Relaxed structures from a DFT study of interstitial Ru in InSe (R3m)

They can include metastable forms and reference structures, such as a clean host or a free molecule. Learned potentials proposed many of the starting structures, and made any amorphous part.

A periodic cell (In64RuSe64, charge -1, atomic moments summing to 0.8 μB), relaxed in r2SCAN+rVV10:
129
Lattice="-16.0767 0 0 -8.0384 -13.9229 0 -8.0384 -4.641 16.8348" pbc="T T T"
In -24.111 -13.92 2.765
In -20.097 -13.919 2.763
In -16.078 -13.92 2.765
In -12.058 -13.921 2.762
In -22.102 -10.445 2.763
In -18.088 -10.442 2.763
In -14.068 -10.445 2.761
In -10.046 -10.443 2.761
In -20.094 -6.964 2.765
In -16.081 -6.961 2.761
In -12.055 -6.96 2.761
In -8.036 -6.96 2.761
In -18.085 -3.482 2.762
In -14.067 -3.477 2.761
In -10.047 -3.478 2.761
In -6.029 -3.48 2.762
Se -20.095 -11.602 4.04
Se -16.078 -11.601 4.035
Se -12.057 -11.602 4.033
Se -8.036 -11.601 4.035
Se -18.086 -8.124 4.037
Se -14.069 -8.122 4.026
Se -10.045 -8.123 4.03
Se -6.028 -8.124 4.033
Se -16.075 -4.641 4.033
Se -12.057 -4.638 4.03
Se -8.038 -4.64 4.033
Se -4.019 -4.641 4.033
Se -14.065 -1.159 4.035
Se -10.049 -1.158 4.033
Se -6.028 -1.16 4.034
Se -2.009 -1.16 4.031
Se -12.064 -6.958 6.928
Se -24.125 -13.923 7.131
Se -20.101 -13.932 7.139
Se -16.078 -13.922 7.129
Se -12.062 -13.919 7.132
Se -22.123 -10.433 7.139
Se -18.083 -10.434 7.141
Se -14.075 -10.446 7.097
Se -10.052 -10.447 7.097
Se -20.1 -6.954 7.13
Se -16.09 -6.959 7.096
Se -8.038 -6.956 7.096
Se -18.09 -3.479 7.131
Se -14.078 -3.477 7.1
Se -10.049 -3.471 7.096
Se -6.034 -3.479 7.133
In -22.112 -12.76 8.394
In -18.09 -12.762 8.394
In -14.071 -12.74 8.393
In -10.053 -12.741 8.395
In -20.104 -9.277 8.395
In -16.047 -9.26 8.396
In -8.081 -9.257 8.395
In -12.063 -9.239 8.355
In -18.074 -5.808 8.394
In -14.041 -5.822 8.357
In -10.089 -5.816 8.353
In -6.051 -5.81 8.393
In -12.064 -2.359 8.396
In -16.066 -2.328 8.394
In -8.06 -2.327 8.392
In -4.023 -2.318 8.396
Ru -12.06 -6.96 9.789
In -24.102 -16.25 11.179
In -20.098 -16.286 11.18
In -16.095 -16.25 11.177
In -28.135 -16.24 11.179
In -22.109 -12.761 11.179
In -18.088 -12.763 11.179
In -26.128 -12.741 11.18
In -14.067 -12.741 11.179
In -24.155 -9.259 11.179
In -20.099 -9.277 11.179
In -16.042 -9.259 11.18
In -12.063 -9.24 11.219
In -22.125 -5.809 11.178
In -18.071 -5.808 11.179
In -14.034 -5.819 11.219
In -10.083 -5.82 11.216
Se -24.122 -13.923 12.444
Se -20.099 -13.935 12.435
Se -16.073 -13.923 12.443
Se -12.06 -13.92 12.443
Se -22.118 -10.434 12.435
Se -18.078 -10.435 12.434
Se -20.099 -6.954 12.444
Se -18.087 -3.48 12.443
Se -6.032 -3.479 12.44
Se -14.071 -10.449 12.48
Se -10.051 -10.446 12.477
Se -16.085 -6.957 12.477
Se -8.034 -6.957 12.478
Se -14.076 -3.475 12.477
Se -10.043 -3.475 12.476
Se -12.058 -6.958 12.649
Se -28.136 -16.243 15.538
Se -24.118 -16.244 15.539
Se -20.096 -16.243 15.538
Se -16.075 -16.244 15.539
Se -26.127 -12.766 15.541
Se -22.106 -12.763 15.541
Se -18.087 -12.763 15.539
Se -14.067 -12.765 15.542
Se -24.116 -9.282 15.538
Se -20.097 -9.282 15.538
Se -16.078 -9.283 15.538
Se -12.059 -9.284 15.545
Se -22.105 -5.799 15.54
Se -18.089 -5.799 15.543
Se -14.07 -5.8 15.545
Se -10.046 -5.8 15.548
In -26.126 -15.085 16.812
In -22.107 -15.086 16.809
In -18.085 -15.085 16.809
In -14.067 -15.085 16.812
In -24.118 -11.602 16.809
In -20.095 -11.601 16.809
In -16.077 -11.602 16.809
In -12.058 -11.604 16.814
In -22.107 -8.12 16.809
In -18.086 -8.122 16.809
In -14.069 -8.123 16.811
In -10.047 -8.124 16.812
In -20.097 -4.638 16.812
In -16.079 -4.639 16.814
In -12.059 -4.639 16.811
In -8.035 -4.639 16.814

A periodic cell (In64RuSe64, charge +1, atomic moments summing to 0.8 μB), relaxed in r2SCAN+rVV10:
129
Lattice="-16.0767 0 0 -8.0384 -13.9229 0 -8.0384 -4.641 16.8348" pbc="T T T"
In -12.052 -6.961 2.749
In -24.114 -13.923 2.771
In -20.098 -13.919 2.764
In -16.073 -13.921 2.765
In -12.059 -13.921 2.772
In -22.105 -10.441 2.77
In -18.087 -10.439 2.764
In -14.066 -10.444 2.764
In -10.048 -10.444 2.763
In -20.092 -6.957 2.77
In -16.077 -6.955 2.763
In -8.036 -6.956 2.762
In -18.084 -3.481 2.772
In -14.069 -3.48 2.763
In -10.045 -3.48 2.764
In -6.029 -3.477 2.772
Se -20.094 -11.601 4.04
Se -16.078 -11.601 4.036
Se -12.057 -11.599 4.041
Se -8.04 -11.601 4.041
Se -18.08 -8.12 4.039
Se -14.061 -8.117 4.031
Se -10.048 -8.121 4.034
Se -6.03 -8.118 4.038
Se -16.073 -4.642 4.043
Se -12.057 -4.647 4.035
Se -8.04 -4.641 4.041
Se -4.019 -4.639 4.041
Se -14.064 -1.165 4.04
Se -10.048 -1.159 4.033
Se -6.031 -1.158 4.043
Se -2.01 -1.16 4.039
Se -12.008 -6.989 7.022
Se -24.109 -13.928 7.111
Se -20.108 -13.908 7.118
Se -16.086 -13.916 7.119
Se -12.06 -13.933 7.117
Se -14.109 -10.479 7.099
Se -22.122 -10.43 7.12
Se -18.101 -10.433 7.121
Se -20.087 -6.96 7.114
Se -18.087 -3.477 7.114
Se -6.021 -3.471 7.117
Se -10.037 -3.421 7.098
Se -10.056 -10.469 7.16
Se -16.068 -6.955 7.163
Se -8.02 -6.939 7.164
Se -14.068 -3.484 7.159
In -12.11 -9.331 8.302
In -14.003 -5.829 8.321
In -10.036 -5.724 8.302
In -24.135 -16.234 8.401
In -20.09 -16.216 8.399
In -16.05 -16.222 8.398
In -26.121 -12.812 8.405
In -18.096 -12.753 8.394
In -14.069 -12.792 8.398
In -22.115 -12.749 8.397
In -20.109 -9.274 8.397
In -16.091 -9.294 8.403
In -8.041 -9.278 8.411
In -22.061 -5.774 8.406
In -18.099 -5.783 8.4
In -20.089 -2.322 8.4
Ru -11.966 -7.014 9.788
In -28.125 -16.242 11.191
In -24.131 -16.233 11.185
In -20.088 -16.214 11.178
In -16.049 -16.222 11.186
In -26.118 -12.807 11.189
In -18.092 -12.753 11.184
In -14.066 -12.79 11.187
In -22.112 -12.747 11.188
In -24.12 -9.273 11.185
In -20.106 -9.274 11.187
In -16.089 -9.294 11.181
In -22.061 -5.774 11.19
In -18.096 -5.782 11.184
In -12.11 -9.329 11.272
In -13.999 -5.833 11.253
In -10.037 -5.725 11.271
Se -10.06 -10.464 12.429
Se -16.061 -6.954 12.417
Se -8.025 -6.931 12.426
Se -14.061 -3.489 12.417
Se -18.075 -17.347 12.48
Se -24.104 -13.927 12.475
Se -20.103 -13.908 12.462
Se -16.084 -13.914 12.464
Se -12.058 -13.929 12.473
Se -14.104 -10.476 12.483
Se -22.12 -10.427 12.466
Se -18.097 -10.436 12.461
Se -20.082 -6.96 12.473
Se -18.083 -3.477 12.474
Se -6.02 -3.469 12.472
Se -12.004 -6.993 12.557
Se -28.136 -16.244 15.538
Se -24.114 -16.244 15.537
Se -20.099 -16.247 15.538
Se -16.076 -16.244 15.542
Se -26.125 -12.76 15.536
Se -22.109 -12.763 15.538
Se -18.083 -12.766 15.532
Se -14.068 -12.764 15.544
Se -24.123 -9.279 15.53
Se -20.099 -9.281 15.535
Se -16.077 -9.28 15.536
Se -12.061 -9.28 15.548
Se -22.109 -5.804 15.537
Se -18.086 -5.804 15.54
Se -14.063 -5.805 15.541
Se -10.052 -5.802 15.549
In -26.125 -15.082 16.808
In -22.106 -15.083 16.81
In -18.087 -15.083 16.808
In -14.066 -15.085 16.815
In -24.116 -11.598 16.807
In -20.093 -11.603 16.798
In -16.079 -11.601 16.808
In -12.057 -11.607 16.815
In -22.108 -8.123 16.806
In -18.088 -8.124 16.809
In -14.073 -8.122 16.818
In -10.046 -8.124 16.818
In -20.098 -4.64 16.809
In -16.077 -4.639 16.81
In -12.061 -4.637 16.818
In -8.034 -4.639 16.815

A periodic cell (In64RuSe64, charge -1, atomic moments summing to 0.9 μB), relaxed in r2SCAN+rVV10:
129
Lattice="-16.0767 0 0 -8.0384 -13.9229 0 -8.0384 -4.641 16.8348" pbc="T T T"
In -22.108 -10.457 2.737
In -10.058 -10.455 2.737
In -20.084 -6.96 2.737
In -12.076 -6.96 2.736
In -8.045 -6.961 2.733
In -10.064 -3.472 2.733
In -6.024 -3.466 2.735
In -24.121 -13.917 2.756
In -20.095 -13.916 2.764
In -16.081 -13.919 2.765
In -12.071 -13.914 2.763
In -18.09 -10.446 2.763
In -14.075 -10.447 2.759
In -16.083 -6.973 2.762
In -18.095 -3.484 2.756
In -14.07 -3.483 2.755
Se -20.104 -11.6 4.036
Se -16.083 -11.603 4.042
Se -12.063 -11.598 4.035
Se -8.046 -11.598 4.024
Se -18.094 -8.126 4.034
Se -14.071 -8.127 4.029
Se -10.065 -8.13 3.993
Se -6.025 -8.129 3.987
Se -16.083 -4.646 4.024
Se -12.06 -4.646 4.021
Se -8.043 -4.628 3.988
Se -4.032 -4.646 4.022
Se -14.073 -1.161 4.024
Se -10.053 -1.165 4.031
Se -6.036 -1.161 4.035
Se -2.018 -1.161 4.023
Se -8.045 -6.972 6.693
Se -24.12 -13.922 7.112
Se -20.11 -13.928 7.12
Se -16.083 -13.939 7.128
Se -12.055 -13.93 7.126
Se -22.127 -10.442 7.096
Se -18.103 -10.443 7.138
Se -14.064 -10.442 7.136
Se -10.047 -10.443 7.096
Se -20.116 -6.962 7.098
Se -16.084 -6.96 7.13
Se -12.053 -6.963 7.098
Se -18.095 -3.49 7.111
Se -14.072 -3.487 7.115
Se -10.057 -3.497 7.098
Se -6.033 -3.496 7.096
In -8.048 -9.132 8.305
In -9.914 -5.885 8.299
In -6.174 -5.881 8.3
In -18.092 -12.773 8.387
In -14.071 -12.77 8.387
In -22.116 -12.738 8.382
In -10.045 -12.739 8.382
In -20.145 -9.265 8.384
In -16.082 -9.285 8.392
In -12.021 -9.264 8.387
In -18.122 -5.814 8.381
In -14.044 -5.814 8.38
In -8.043 -2.371 8.381
In -16.085 -2.322 8.376
In -12.043 -2.337 8.379
In -4.041 -2.342 8.379
Ru -8.043 -6.971 9.872
In -28.143 -16.255 11.167
In -20.091 -16.252 11.166
In -16.079 -16.298 11.163
In -24.12 -16.244 11.167
In -26.123 -12.756 11.169
In -22.11 -12.757 11.17
In -18.09 -12.768 11.172
In -14.072 -12.767 11.172
In -20.135 -9.262 11.168
In -16.079 -9.284 11.177
In -12.023 -9.262 11.171
In -18.101 -5.804 11.169
In -14.059 -5.806 11.167
In -24.118 -9.212 11.269
In -22.173 -5.844 11.259
In -9.989 -5.841 11.255
Se -24.118 -13.93 12.443
Se -20.105 -13.932 12.438
Se -16.08 -13.945 12.424
Se -12.055 -13.931 12.433
Se -18.097 -10.444 12.429
Se -14.062 -10.443 12.431
Se -16.081 -6.955 12.434
Se -18.087 -3.481 12.441
Se -14.075 -3.481 12.436
Se -22.103 -10.463 12.468
Se -10.056 -10.464 12.469
Se -20.086 -6.959 12.467
Se -12.074 -6.957 12.464
Se -10.066 -3.475 12.462
Se -6.018 -3.475 12.464
Se -24.125 -6.96 12.761
Se -28.136 -16.252 15.524
Se -24.127 -16.25 15.535
Se -20.112 -16.252 15.524
Se -16.087 -16.255 15.509
Se -26.13 -12.778 15.525
Se -22.121 -12.776 15.527
Se -18.099 -12.771 15.51
Se -14.076 -12.772 15.516
Se -24.125 -9.298 15.544
Se -20.111 -9.287 15.51
Se -16.087 -9.288 15.513
Se -12.064 -9.288 15.511
Se -22.106 -5.801 15.547
Se -18.094 -5.797 15.528
Se -14.08 -5.796 15.526
Se -10.064 -5.804 15.548
In -26.134 -15.09 16.808
In -22.115 -15.092 16.804
In -18.095 -15.091 16.782
In -14.076 -15.096 16.782
In -24.126 -11.618 16.81
In -20.106 -11.606 16.782
In -16.089 -11.609 16.779
In -12.062 -11.607 16.783
In -22.109 -8.13 16.802
In -18.1 -8.126 16.779
In -14.073 -8.123 16.78
In -10.062 -8.132 16.803
In -20.095 -4.638 16.813
In -16.085 -4.644 16.81
In -12.075 -4.64 16.811
In -8.045 -4.638 16.804

A periodic cell (In64RuSe64, charge -1, atomic moments summing to 0.9 μB), relaxed in r2SCAN+rVV10:
129
Lattice="-16.0767 0 0 -8.0384 -13.9229 0 -8.0384 -4.641 16.8348" pbc="T T T"
In -16.085 -13.933 2.741
In -12.06 -13.929 2.745
In -18.103 -10.442 2.74
In -14.075 -10.446 2.75
In -10.045 -10.442 2.746
In -16.087 -6.956 2.744
In -12.055 -6.955 2.744
In -24.117 -13.923 2.757
In -20.104 -13.924 2.753
In -22.11 -10.451 2.755
In -20.096 -6.962 2.751
In -8.046 -6.962 2.752
In -18.083 -3.48 2.757
In -14.071 -3.481 2.757
In -10.058 -3.48 2.755
In -6.032 -3.48 2.751
Se -20.1 -11.607 4.027
Se -16.094 -11.611 4.003
Se -12.055 -11.608 4.007
Se -8.043 -11.605 4.028
Se -18.089 -8.126 4.021
Se -14.071 -8.115 4.003
Se -10.054 -8.125 4.022
Se -6.033 -8.125 4.018
Se -16.079 -4.645 4.029
Se -12.063 -4.642 4.029
Se -8.044 -4.641 4.021
Se -4.021 -4.642 4.022
Se -14.071 -1.163 4.03
Se -10.055 -1.161 4.024
Se -6.034 -1.161 4.021
Se -2.014 -1.16 4.026
Se -14.072 -10.444 6.767
Se -24.132 -13.915 7.138
Se -20.087 -13.916 7.14
Se -16.076 -13.929 7.105
Se -12.067 -13.93 7.104
Se -22.108 -10.436 7.136
Se -18.091 -10.436 7.11
Se -10.052 -10.432 7.107
Se -20.098 -6.963 7.124
Se -16.089 -6.967 7.107
Se -12.056 -6.961 7.103
Se -8.04 -6.962 7.123
Se -18.092 -3.486 7.129
Se -14.07 -3.494 7.14
Se -10.046 -3.484 7.131
Se -6.03 -3.483 7.125
In -14.068 -12.643 8.32
In -15.975 -9.343 8.328
In -12.169 -9.336 8.319
In -16.073 -16.224 8.39
In -12.061 -16.226 8.391
In -22.109 -12.763 8.396
In -18.05 -12.741 8.398
In -10.092 -12.737 8.394
In -20.079 -9.286 8.395
In -8.061 -9.285 8.393
In -18.075 -5.815 8.393
In -14.072 -5.845 8.396
In -10.065 -5.814 8.39
In -6.03 -5.803 8.39
In -16.08 -2.319 8.395
In -12.059 -2.32 8.396
Ru -14.068 -10.445 9.854
In -28.134 -16.233 11.177
In -24.117 -16.24 11.184
In -20.098 -16.241 11.185
In -16.075 -16.233 11.176
In -22.108 -12.763 11.184
In -26.167 -12.737 11.179
In -18.048 -12.741 11.183
In -14.07 -12.7 11.25
In -24.126 -9.282 11.178
In -20.086 -9.283 11.18
In -12.113 -9.315 11.247
In -22.105 -5.802 11.174
In -18.078 -5.808 11.179
In -14.068 -5.847 11.181
In -10.056 -5.808 11.176
In -16.018 -9.319 11.257
Se -24.131 -13.914 12.44
Se -20.086 -13.916 12.442
Se -22.107 -10.437 12.443
Se -20.1 -6.959 12.447
Se -8.035 -6.958 12.446
Se -18.09 -3.484 12.446
Se -14.069 -3.496 12.438
Se -10.044 -3.484 12.443
Se -6.028 -3.486 12.443
Se -16.077 -13.944 12.474
Se -12.059 -13.942 12.473
Se -18.104 -10.434 12.475
Se -10.032 -10.432 12.473
Se -16.093 -6.956 12.474
Se -12.041 -6.955 12.471
Se -14.065 -10.443 12.735
Se -28.147 -16.251 15.523
Se -16.083 -16.253 15.527
Se -24.122 -16.248 15.524
Se -20.103 -16.249 15.528
Se -26.134 -12.766 15.518
Se -22.114 -12.766 15.529
Se -18.089 -12.765 15.52
Se -14.073 -12.774 15.543
Se -24.119 -9.279 15.526
Se -20.106 -9.282 15.528
Se -16.087 -9.282 15.537
Se -12.057 -9.281 15.538
Se -22.114 -5.805 15.529
Se -18.1 -5.808 15.527
Se -14.074 -5.807 15.518
Se -10.047 -5.807 15.531
In -26.136 -15.085 16.787
In -22.113 -15.088 16.798
In -18.09 -15.084 16.792
In -14.074 -15.095 16.804
In -24.127 -11.601 16.791
In -20.097 -11.604 16.792
In -16.085 -11.605 16.799
In -12.058 -11.604 16.799
In -22.112 -8.123 16.803
In -18.097 -8.125 16.804
In -14.072 -8.121 16.798
In -10.047 -8.124 16.806
In -20.105 -4.643 16.8
In -16.084 -4.649 16.788
In -12.064 -4.649 16.792
In -8.041 -4.644 16.805

A periodic cell (In24RuSe24, charge +2), relaxed in HSE06:
49
Lattice="-8.0384 2.3205 -8.4174 -2.0096 -8.1217 -8.4174 -10.048 1.1602 8.4174" pbc="T T T"
In -10.002 -5.786 -14.089
Se -10.028 -3.463 -12.85
Se -6.044 -5.865 -9.771
Se -8.091 -2.335 -9.759
Se -10.076 -5.814 -9.741
Se -12.186 -2.219 -9.669
In -12.116 -4.67 -8.502
In -8.039 -4.668 -8.524
In -16.035 -4.643 -8.498
In -10.016 -1.16 -8.425
In -14.084 -1.117 -8.151
In -8.013 -4.689 -5.751
In -3.986 -4.685 -5.761
In -6.014 -1.117 -5.795
In -16.056 -4.614 -5.694
In -12.046 -4.626 -5.7
In -10.044 -1.178 -5.568
In -12.066 2.275 -5.602
In -14.06 -1.129 -5.391
Se -10.027 -5.794 -4.466
Se -14.053 -5.771 -4.4
Se -7.834 -2.431 -4.382
Se -4.201 -2.437 -4.375
Se -5.986 1.142 -4.446
Se -10.008 1.177 -4.383
Se -5.99 -5.628 -4.312
Se -12.006 -2.368 -4.317
Se -16.112 -2.347 -4.341
Se -14.078 1.25 -4.283
Ru -6.003 -3.455 -2.755
Se -16.054 2.369 -1.352
Se -12.009 -4.656 -1.34
Se -7.888 -4.537 -1.3
Se -6.04 -1.268 -1.327
Se -14.094 -1.194 -1.335
Se -10.143 -1.128 -1.281
Se -12.075 2.236 -1.302
Se -1.987 -1.168 -1.236
In -16.108 0.018 -0.152
In -14.068 -3.535 -0.124
In -10.044 -3.441 -0.069
In -8.103 -0.028 -0.071
In -12.002 -6.939 -0.031
In -12.175 -0.051 0.04
In -4.003 -0.008 -0.036
In -10.018 -3.488 2.731
In -8.028 -0.005 2.734
In -12.066 0.004 2.867
Se -10.028 -1.175 4.015

A periodic cell (In24RuSe24, charge +1, net moment 1 μB), relaxed in HSE06:
49
Lattice="-8.0384 2.3205 -8.4174 -2.0096 -8.1217 -8.4174 -10.048 1.1602 8.4174" pbc="T T T"
In -10.068 -5.84 -14.073
Se -10.056 -3.503 -12.847
Se -6.074 -5.856 -9.723
Se -10.048 -5.786 -9.719
Se -12.061 -2.301 -9.711
Se -8.041 -2.317 -9.664
In -4.082 -4.698 -8.534
In -16.084 -4.605 -8.45
In -8.047 -4.654 -8.435
In -12.031 -4.609 -8.446
In -10.07 -1.148 -8.432
In -8.066 2.281 -8.428
In -8.041 -4.653 -5.657
In -16.075 -4.613 -5.674
In -12.019 -4.609 -5.663
In -14.085 -1.166 -5.67
In -10.062 -1.148 -5.655
In -12.065 2.269 -5.654
In -4.077 -4.692 -5.57
In -5.968 -1.191 -5.595
Se -6.063 -5.858 -4.375
Se -10.043 -5.796 -4.38
Se -14.048 -5.74 -4.399
Se -16.09 -2.312 -4.387
Se -12.064 -2.306 -4.393
Se -8.024 -2.315 -4.436
Se -14.075 1.141 -4.386
Se -10.051 1.148 -4.37
Se -6.011 1.149 -4.428
Se -3.969 -2.349 -4.317
Se -14.025 -1.195 -1.373
Se -12.076 -4.672 -1.253
Se -8.07 -4.621 -1.311
Se -6.04 -1.177 -1.299
Se -2.024 -1.17 -1.299
Se -16.079 2.307 -1.253
Se -12.049 2.391 -1.307
Se -10.044 -1.131 -1.248
In -16.024 -0.037 -0.099
In -12.061 0.084 -0.121
In -10.065 -3.473 -0.02
In -6.054 -3.493 -0.035
In -8.009 0.028 -0.026
In -4.037 -0.049 -0.02
Ru -13.981 -1.218 1.361
In -10.053 -3.475 2.752
In -8.005 0.024 2.754
In -12.048 0.071 2.841
Se -10.037 -1.135 3.982

A periodic cell (In24RuSe24), relaxed in HSE06:
49
Lattice="-8.0384 2.3205 -8.4174 -2.0096 -8.1217 -8.4174 -10.048 1.1602 8.4174" pbc="T T T"
In -10.045 -5.804 -14.075
Se -10.062 -3.487 -12.825
Se -10.03 -5.79 -9.691
Se -6.024 -5.827 -9.703
Se -12.064 -2.306 -9.697
Se -8.054 -2.318 -9.704
In -16.081 -4.665 -8.441
In -12.038 -4.624 -8.441
In -8.01 -4.631 -8.439
In -10.055 -1.168 -8.431
In -16.072 -4.671 -5.662
In -12.028 -4.62 -5.657
In -7.998 -4.632 -5.661
In -14.089 -1.17 -5.666
In -4.039 -4.604 -5.612
In -10.048 -1.163 -5.65
In -5.997 -1.175 -5.611
Se -14.033 -5.8 -4.419
Se -10.021 -5.791 -4.409
Se -6.02 -5.835 -4.391
Se -16.094 -2.334 -4.417
Se -12.066 -2.307 -4.394
Se -8.037 -2.319 -4.396
Se -14.07 1.145 -4.402
Se -10.042 1.155 -4.402
Se -6.03 1.162 -4.391
Se -4.013 -2.313 -4.283
Se -14.069 -1.156 -1.409
Se -12.077 -4.657 -1.289
Se -8.065 -4.653 -1.279
Se -10.04 -1.152 -1.284
Se -6.03 -1.175 -1.286
Se -2.016 -1.175 -1.272
Se -16.089 2.316 -1.281
Se -12.035 2.34 -1.28
In -14.075 -3.443 -0.075
In -16.058 -0.025 -0.075
In -12.092 -0.008 -0.081
In -10.081 -3.475 -0.031
In -6.056 -3.497 -0.03
In -8.031 0.006 -0.032
In -4.027 -0.02 -0.022
Ru -14.069 -1.161 1.364
In -10.075 -3.474 2.746
In -12.082 -0.024 2.795
In -8.025 0.012 2.754
In -4.02 -0.022 2.758
Se -10.029 -1.155 4.007
In -10.054 1.154 8.395

A periodic cell (In24RuSe24, charge -1, net moment 1 μB), relaxed in HSE06:
49
Lattice="-8.0384 2.3205 -8.4174 -2.0096 -8.1217 -8.4174 -10.048 1.1602 8.4174" pbc="T T T"
In -10.037 -5.795 -14.075
Se -10.056 -3.49 -12.811
Se -10.033 -5.793 -9.679
Se -6.026 -5.81 -9.718
Se -12.065 -2.337 -9.667
Se -8.047 -2.317 -9.713
In -16.079 -4.688 -8.445
In -12.067 -4.671 -8.433
In -8 -4.622 -8.442
In -10.038 -1.171 -8.443
In -16.074 -4.692 -5.669
In -12.054 -4.669 -5.657
In -7.986 -4.619 -5.665
In -14.077 -1.17 -5.664
In -10.029 -1.165 -5.669
In -4.02 -4.528 -5.581
In -5.924 -1.22 -5.587
Se -14.05 -5.804 -4.387
Se -10.014 -5.788 -4.417
Se -6.014 -5.812 -4.383
Se -16.099 -2.337 -4.449
Se -12.046 -2.329 -4.432
Se -8.033 -2.312 -4.399
Se -14.062 1.165 -4.432
Se -10.045 1.157 -4.419
Se -6.035 1.152 -4.4
Se -4.014 -2.323 -4.044
Se -14.073 -1.167 -1.641
Se -12.07 -4.655 -1.292
Se -6.039 -1.158 -1.253
Se -2.005 -1.162 -1.258
Se -10.048 -1.145 -1.296
Se -16.091 2.312 -1.283
Se -12.048 2.323 -1.306
Se -8.068 -4.65 -1.247
In -14.072 -3.374 -0.105
In -15.982 -0.069 -0.11
In -12.164 -0.048 -0.111
In -12.047 -6.956 -0.017
In -10.1 -3.453 -0.024
In -6.051 -3.492 -0.022
In -8.063 0.006 -0.018
In -4.017 0.016 -0.025
Ru -14.061 -1.163 1.364
In -10.093 -3.456 2.752
In -12.153 -0.059 2.839
In -8.052 0.011 2.758
In -4.01 0.02 2.752
Se -10.034 -1.15 4.028

A periodic cell (In24RuSe24, charge +4), relaxed in HSE06:
49
Lattice="-8.0384 2.3205 -8.4174 -2.0096 -8.1217 -8.4174 -10.048 1.1602 8.4174" pbc="T T T"
In -10.078 -5.847 -13.945
Se -10.022 -3.521 -12.709
Se -10.048 -5.792 -9.693
Se -6.014 -5.817 -9.676
Se -12.068 -2.344 -9.66
Se -8.049 -2.298 -9.697
In -16.08 -4.654 -8.487
In -12.088 -4.692 -8.465
In -8.027 -4.625 -8.452
In -14.075 -1.172 -8.404
In -19.971 -4.577 -8.32
In -10.064 -1.359 -8.313
In -16.212 -4.671 -5.666
In -11.939 -4.705 -5.651
In -7.949 -4.592 -5.66
In -18.119 -1.33 -5.676
In -3.912 -4.706 -5.629
In -14.068 -1.183 -5.624
In -6.062 -1.046 -5.632
In -10.033 -1.217 -5.514
In -12.081 2.33 -5.518
Se -14.054 -6.019 -4.418
Se -9.942 -5.779 -4.358
Se -5.96 -5.744 -4.351
Se -16.077 -2.372 -4.366
Se -12.085 -2.414 -4.362
Se -7.943 -2.32 -4.323
Se -3.807 -2.219 -4.323
Se -14.118 1.134 -4.338
Se -10.08 1.121 -4.322
Se -6.04 1.165 -4.255
Se -14.214 -1.239 -1.439
Se -9.98 -1.218 -1.387
Se -12.076 2.423 -1.431
Se -12.079 -4.662 -1.264
Se -8.03 -4.645 -1.269
Se -6.036 -1.188 -1.277
Se -16.105 2.311 -1.282
Se -2.048 -1.174 -0.957
In -12.117 -0.01 -0.594
In -10.049 -3.49 -0.067
In -8.053 0.001 -0.075
In -14.07 -3.465 -0.029
In -16.078 -0.005 -0.034
In -4.214 0.078 0.098
In -12.216 0.008 2.183
In -7.929 0.106 2.729
Se -10.218 -1.068 3.732
Ru -11.909 -0.026 5.054

A periodic cell (In24RuSe24, charge -2), relaxed in HSE06:
49
Lattice="-8.0384 2.3205 -8.4174 -2.0096 -8.1217 -8.4174 -10.048 1.1602 8.4174" pbc="T T T"
In -9.999 -5.776 -14.106
Se -10.042 -3.502 -12.777
Se -6.047 -5.788 -9.765
Se -8.061 -2.348 -9.783
Se -10.063 -5.811 -9.651
Se -12.054 -2.318 -9.671
In -8.004 -4.617 -8.468
In -16.08 -4.702 -8.438
In -12.108 -4.664 -8.438
In -4.024 -4.673 -8.424
In -9.99 -1.184 -8.439
In -6.076 -1.17 -8.425
In -16.071 -4.71 -5.659
In -12.089 -4.665 -5.661
In -4.021 -4.678 -5.66
In -7.98 -4.598 -5.688
In -14.067 -1.165 -5.661
In -9.997 -1.183 -5.663
In -6.039 -1.168 -5.666
Se -10.023 -5.797 -4.473
Se -16.098 -2.332 -4.467
Se -10.024 1.167 -4.463
Se -14.057 -5.79 -4.351
Se -12.047 -2.32 -4.422
Se -8.036 -2.336 -4.351
Se -14.046 1.16 -4.427
Se -6.029 1.154 -4.385
Se -6.055 -5.789 -4.349
Se -3.989 -2.325 -4.328
Se -12.049 -4.646 -1.329
Se -14.079 -1.158 -1.338
Se -10.063 -1.171 -1.332
Se -6.024 -1.153 -1.25
Se -16.054 2.316 -1.331
Se -12.07 2.333 -1.334
Se -8.07 -4.643 -1.2
Se -2.008 -1.158 -1.231
In -12.002 -6.951 -0.047
In -6.029 -3.479 -0.017
In -10.127 -3.445 -0.011
In -12.062 0.018 -0.004
In -8.095 -0.033 -0.027
In -4.01 0.07 -0.02
Ru -14.075 -1.184 1.409
In -12.029 0.006 2.747
In -10.118 -3.442 2.769
In -8.064 -0.026 2.752
In -4.004 0.063 2.756
Se -10.021 -1.161 4.07

A periodic cell (In24RuSe24, charge +3, net moment 1 μB), relaxed in HSE06:
49
Lattice="-8.0384 2.3205 -8.4174 -2.0096 -8.1217 -8.4174 -10.048 1.1602 8.4174" pbc="T T T"
In -10.047 -5.818 -13.946
Se -10.063 -3.491 -12.717
Se -10.041 -5.795 -9.707
Se -6.019 -5.822 -9.705
Se -12.065 -2.331 -9.676
Se -8.052 -2.306 -9.722
In -12.063 -4.675 -8.462
In -8.024 -4.63 -8.468
In -16.051 -4.665 -8.445
In -14.067 -1.17 -8.401
In -19.929 -4.552 -8.309
In -10.055 -1.334 -8.338
In -11.936 -4.688 -5.659
In -3.989 -4.718 -5.656
In -7.975 -4.611 -5.677
In -6.088 -1.115 -5.653
In -16.17 -4.7 -5.629
In -18.149 -1.257 -5.638
In -14.082 -1.187 -5.623
In -10.048 -1.211 -5.547
In -12.097 2.312 -5.547
Se -3.911 -2.275 -4.488
Se -13.998 -5.995 -4.44
Se -9.952 -5.779 -4.357
Se -6.004 -5.779 -4.364
Se -16.1 -2.367 -4.38
Se -12.088 -2.401 -4.368
Se -10.07 1.131 -4.359
Se -7.995 -2.34 -4.341
Se -14.125 1.129 -4.343
Se -6.037 1.121 -4.285
Se -14.192 -1.23 -1.408
Se -9.967 -1.206 -1.386
Se -12.057 2.414 -1.408
Se -12.052 -4.649 -1.267
Se -6.029 -1.19 -1.279
Se -16.072 2.324 -1.269
Se -8.041 -4.651 -1.227
Se -1.984 -1.143 -0.925
In -12.093 -0.011 -0.523
In -8.039 0.007 -0.059
In -14.071 -3.488 -0.038
In -10.051 -3.46 -0.032
In -16.096 -0.003 -0.037
In -4.185 0.07 0.079
In -12.148 -0.021 2.235
In -7.957 0.095 2.741
Se -10.167 -1.037 3.863
Ru -11.995 -0.026 5.076
